Relaxed structures: MgZn3Cl8

In MgZn3Cl8, one Cl atom in 16 (site 4 of 8) was replaced by S or Br. All runs used one cell of 24 atoms, in which the atoms and the lattice relaxed.

MgZn3Cl8 (P1), relaxed in vdW-DF-C09 (SIESTA):
24
Lattice="-6.2546 0.0157 5.9421 6.2642 -0.009 5.9518 -0.021 7.3043 -5.9424" pbc="T T T"
Cl -0.578 6.294 -3.028
Zn 2.513 4.612 -0.769
Zn -0.598 6.414 -0.749
Cl 0.52 0.976 -0.053
Cl 0.406 4.537 0.08
Cl -2.717 6.481 0.078
Cl 3.543 6.469 0.083
Zn 0.594 0.831 2.228
Mg 3.721 2.742 2.235
Mg -2.538 2.755 2.23
Cl -3.693 4.712 2.902
Cl 2.567 4.699 2.906
Cl -0.573 6.297 2.919
Cl -3.563 0.785 3.06
Cl 2.696 0.773 3.064
Cl -0.327 2.752 3.062
Zn 2.518 4.615 5.178
Zn -0.593 6.417 5.198
Cl -2.624 2.732 5.796
Cl 3.636 2.719 5.8
Cl 0.524 0.98 5.893
Cl 0.411 4.541 6.026
Zn 0.599 0.835 8.175
Cl -0.323 2.755 9.009

S substituting for Cl (site 4 of 8) in MgZn3Cl8 (P1), 1 in 16, spin-polarized, relaxed in r2SCAN (VASP):
24
Lattice="-6.5229 0.0151 6.1122 6.5125 -0.0541 6.1003 -0.0392 7.8004 -6.1325" pbc="T T T"
Cl -0.502 6.835 -3.075
Zn 2.685 4.943 -0.808
Zn -0.574 6.786 -0.785
Cl 0.538 4.945 -0.056
Cl 3.78 6.791 -0.097
Cl 0.414 0.922 0.035
Cl -2.718 6.776 -0.045
Zn 0.531 0.945 2.312
Mg -2.726 2.919 2.27
Mg 3.793 2.9 2.284
Cl -3.832 0.986 3.002
Cl 2.679 0.967 3.01
Cl -3.777 4.878 3.023
Cl -0.515 2.824 3.073
Cl 2.778 4.86 3.059
Cl -0.527 6.811 3.062
Zn 2.624 4.883 5.341
Zn -0.533 6.719 5.36
Cl -2.864 3.032 6.045
Cl 3.754 2.998 6.031
Cl 0.429 0.896 6.129
S 0.48 4.821 6.116
Zn 0.521 0.889 8.416
Cl -0.515 2.777 9.147

S substituting for Cl (site 4 of 8) in MgZn3Cl8 (P1), 1 in 16, spin-polarized, relaxed in PBEsol (VASP):
24
Lattice="-6.4707 0.0106 6.0542 6.4671 -0.0574 6.0496 -0.0412 7.874 -6.0827" pbc="T T T"
Cl -0.491 6.902 -3.074
Zn 2.673 4.998 -0.803
Zn -0.561 6.843 -0.794
Cl 0.53 5 -0.065
Cl 3.749 6.847 -0.104
Cl 0.386 0.928 0.022
Cl -2.695 6.829 -0.048
Mg -2.719 2.939 2.245
Zn 0.52 0.952 2.288
Mg 3.759 2.933 2.279
Cl -3.797 0.984 2.968
Cl 2.665 0.973 2.971
Cl -3.752 4.92 2.975
Cl 2.753 4.909 3.035
Cl -0.509 6.863 3.036
Cl -0.504 2.827 3.052
Zn 2.596 4.938 5.31
Zn -0.505 6.761 5.328
Cl 3.729 3.046 5.952
Cl -2.821 3.089 5.973
Cl 0.419 0.882 6.068
S 0.482 4.887 6.12
Zn 0.514 0.871 8.346
Cl -0.49 2.77 9.068

S substituting for Cl (site 4 of 8) in MgZn3Cl8 (P1), 1 in 16, spin-polarized, relaxed in vdW-DF-C09 (SIESTA):
24
Lattice="-6.3266 -0.013 5.9012 6.2765 -0.0904 5.8474 -0.0253 7.3465 -5.9421" pbc="T T T"
Cl -0.573 6.317 -3.122
Zn 2.506 4.662 -0.804
Zn -0.673 6.343 -0.828
Cl 0.496 0.969 -0.051
Cl 0.4 4.527 0.031
Cl -2.771 6.496 0.001
Cl 3.548 6.518 -0.038
Zn 0.603 0.858 2.222
Mg 3.763 2.718 2.17
Mg -2.569 2.751 2.187
Cl -3.783 4.696 2.802
Cl 2.588 4.665 2.814
Cl -0.647 6.268 2.821
Cl -3.588 0.777 3.011
Cl 2.708 0.765 3.009
Cl -0.352 2.775 3.069
Zn 2.381 4.528 5.102
Zn -0.605 6.247 5.129
Cl -2.722 2.718 5.682
Cl 3.699 2.708 5.663
Cl 0.485 0.874 5.787
S 0.283 4.316 5.937
Zn 0.568 0.726 8.071
Cl -0.35 2.658 8.891

Br substituting for Cl (site 4 of 8) in MgZn3Cl8 (P1), 1 in 16, relaxed in r2SCAN (VASP) (doubtful: two programs disagree under PBEsol):
24
Lattice="-6.5166 0.0181 6.1692 6.5274 -0.0262 6.1802 -0.034 7.8652 -6.1801" pbc="T T T"
Cl -0.502 6.916 -3.051
Zn 2.715 4.976 -0.788
Zn -0.532 6.884 -0.77
Cl 0.418 0.937 0.038
Cl 0.562 5.027 -0.043
Cl -2.685 6.819 -0.033
Cl 3.778 6.844 -0.043
Zn 0.517 0.932 2.323
Mg -2.731 2.95 2.317
Mg 3.779 2.92 2.318
Cl -3.848 1.012 3.028
Cl 2.672 0.979 3.027
Cl -0.511 2.821 3.057
Cl -3.709 4.927 3.112
Cl 2.828 4.909 3.11
Cl -0.503 6.912 3.114
Zn 2.767 4.939 5.382
Zn -0.58 6.909 5.396
Cl 3.737 3.022 6.144
Cl -2.872 3.058 6.139
Cl 0.438 0.926 6.217
Br 0.501 4.912 6.197
Zn 0.526 0.926 8.503
Cl -0.522 2.804 9.242

Br substituting for Cl (site 4 of 8) in MgZn3Cl8 (P1), 1 in 16, relaxed in PBEsol (VASP) (doubtful: two programs disagree under PBEsol):
24
Lattice="-6.4725 0.0234 6.1383 6.4904 -0.0297 6.1568 -0.0424 7.9591 -6.1517" pbc="T T T"
Cl -0.501 7.015 -3.037
Zn 2.698 5.037 -0.782
Zn -0.524 6.97 -0.765
Cl 0.398 0.928 0.038
Cl 0.552 5.111 -0.044
Cl -2.668 6.879 -0.024
Cl 3.755 6.898 -0.039
Zn 0.505 0.939 2.313
Mg -2.724 2.99 2.311
Mg 3.742 2.959 2.316
Cl -3.824 1.034 3.006
Cl 2.656 0.995 3.006
Cl -0.498 2.833 3.044
Cl -3.676 4.989 3.095
Cl 2.825 4.969 3.104
Cl -0.496 7.012 3.104
Zn 2.758 5 5.367
Zn -0.561 6.982 5.377
Cl -2.868 3.12 6.102
Cl 3.707 3.076 6.11
Cl 0.422 0.926 6.189
Br 0.497 4.984 6.176
Zn 0.518 0.937 8.466
Cl -0.505 2.824 9.193

Br substituting for Cl (site 4 of 8) in MgZn3Cl8 (P1), 1 in 16, relaxed in vdW-DF-C09 (SIESTA):
24
Lattice="-6.2883 0.0093 5.9701 6.2789 -0.0129 5.9597 -0.0113 7.355 -5.9675" pbc="T T T"
Cl -0.585 6.35 -3.032
Zn 2.538 4.642 -0.759
Zn -0.583 6.46 -0.754
Cl 0.517 0.992 -0.06
Cl 0.418 4.579 0.068
Cl -2.701 6.526 0.074
Cl 3.535 6.528 0.066
Zn 0.586 0.82 2.219
Mg 3.723 2.74 2.246
Mg -2.55 2.767 2.238
Cl -3.687 4.728 2.936
Cl 2.596 4.722 2.897
Cl -0.585 6.353 2.902
Cl -0.331 2.75 3.044
Cl -3.584 0.795 3.063
Cl 2.689 0.769 3.063
Zn 2.574 4.651 5.172
Zn -0.64 6.505 5.179
Cl -2.685 2.725 5.833
Cl 3.667 2.74 5.812
Cl 0.522 0.98 5.911
Br 0.363 4.512 6.077
Zn 0.591 0.834 8.191
Cl -0.353 2.735 9.056
